Relaxed structures: Hf8Pt

In Hf8Pt, every Hf atom was replaced by Ti or Ta. Each began in the structure of Hf8Pt, and the atoms and the lattice relaxed within its symmetry.

Hf8Pt (I4/mmm), unstable to distortion according to a learned potential, relaxed in PBEsol:
{"group": "I4/mmm", "cell": {"a": 10.627, "c": 3.234}, "sites": [["Hf", "8h", 0.16, 0.16, 0.5], ["Hf", "8i", 0, 0.3334, 0], ["Pt", "2a", 0, 0, 0]]}

Hf8Pt (I4/mmm), unstable to distortion according to a learned potential, relaxed in r2SCAN+D3(BJ)-ATM:
{"group": "I4/mmm", "cell": {"a": 10.662, "c": 3.285}, "sites": [["Hf", "8h", 0.1598, 0.1598, 0.5], ["Hf", "8i", 0, 0.3347, 0], ["Pt", "2a", 0, 0, 0]]}

Ti8Pt (I4/mmm), unstable to distortion according to a learned potential, relaxed in PBEsol:
{"group": "I4/mmm", "cell": {"a": 9.733, "c": 3.051}, "sites": [["Pt", "2a", 0, 0, 0], ["Ti", "8h", 0.1638, 0.1638, 0.5], ["Ti", "8i", 0, 0.3339, 0]]}

Ti8Pt (I4/mmm), unstable to distortion according to a learned potential, relaxed in r2SCAN+D3(BJ)-ATM:
{"group": "I4/mmm", "cell": {"a": 9.779, "c": 3.081}, "sites": [["Pt", "2a", 0, 0, 0], ["Ti", "8h", 0.1635, 0.1635, 0.5], ["Ti", "8i", 0, 0.335, 0]]}

Ta8Pt (I4/mmm), relaxed in PBEsol:
{"group": "I4/mmm", "cell": {"a": 9.624, "c": 3.357}, "sites": [["Pt", "2a", 0, 0, 0], ["Ta", "8h", 0.1666, 0.1666, 0.5], ["Ta", "8i", 0, 0.3317, 0]]}

Ta8Pt (I4/mmm), relaxed in r2SCAN+D3(BJ)-ATM:
{"group": "I4/mmm", "cell": {"a": 9.652, "c": 3.377}, "sites": [["Pt", "2a", 0, 0, 0], ["Ta", "8h", 0.1666, 0.1666, 0.5], ["Ta", "8i", 0, 0.332, 0]]}

Ti8Pt (I4/mmm), held on the lattice of Hf8Pt, relaxed in r2SCAN:
{"group": "I4/mmm", "cell": {"a": 10.694, "c": 3.298}, "sites": [["Pt", "2a", 0, 0, 0], ["Ti", "8h", 0.1588, 0.1588, 0.5], ["Ti", "8i", 0, 0.3361, 0]]}

Ti8Pt (I4/mmm), held on the lattice of Hf8Pt, relaxed in PBEsol:
{"group": "I4/mmm", "cell": {"a": 10.627, "c": 3.235}, "sites": [["Pt", "2a", 0, 0, 0], ["Ti", "8h", 0.1587, 0.1587, 0.5], ["Ti", "8i", 0, 0.3332, 0]]}

Ti8Pt (I4/mmm), held on the lattice of Hf8Pt, relaxed in r2SCAN+D3(BJ)-ATM:
{"group": "I4/mmm", "cell": {"a": 10.662, "c": 3.285}, "sites": [["Pt", "2a", 0, 0, 0], ["Ti", "8h", 0.1591, 0.1591, 0.5], ["Ti", "8i", 0, 0.3358, 0]]}
